Mn2FeCoNi12 (Pmmm)

Mn2FeCoNi12 was modelled from Mn2FePtNi12 (Pmmm; itself made from Ni3Fe by substitution) by replacing Pt by Co.

Structure relaxed by PBEsol in the program VASP. Relaxed separately: the machine-learned potential PET-OMat-S.

Computing times, on virtual CPUs of a shared server
Method | k-points | One run
PBEsol (VASP) | 9×4×4 | 4.7 min on 16 CPUs
PET-OMat-S | n/a | under 1 s on 1 CPU
One run is the wall time to compute the 16-atom cell from scratch, at fixed geometry with those k-points, plus any analysis of its bands, orbitals and charges, which differs between methods.

The density of states is a broadened average over interpolated bands, and can be 20% or more from the value at the Fermi level itself. The formation energy's elemental references include antiferromagnetic fcc Mn. The spins were started parallel, and another order may lie lower.

data_Mn2FeCoNi12
_symmetry_space_group_name_H-M 'Pmmm'
_symmetry_Int_Tables_number 47
_cell_length_a 3.492
_cell_length_b 6.987
_cell_length_c 7.006
_cell_angle_alpha 90
_cell_angle_beta 90
_cell_angle_gamma 90
loop_
_atom_site_label
_atom_site_fract_x
_atom_site_fract_y
_atom_site_fract_z
Mn1 0 0 0.5
Mn2 0 0.5 0.5
Fe1 0 0.5 0
Ni1 0 0.2485 0.245
Ni2 0.5 0 0.2445
Ni3 0.5 0.2485 0
Ni4 0.5 0.5 0.2462
Ni5 0.5 0.2498 0.5
Co1 0 0 0

Property | PBEsol | PET-OMat-S
Formation energy (eV/atom) | −0.058 | −0.080
Spin moment per atom (μB) | 1.16 | n/a
Volume per atom (Å³) | 10.68 | 11.12
Bulk modulus (GPa) | n/a | 175
Density of states within 0.4 eV of E_F (states/eV per atom) | 1.06 | n/a

It has no band gap in PBEsol, and the states at the Fermi level are mainly Ni d.

At 0 K, PET-OMat-S finds no imaginary vibration in a supercell of 32 atoms.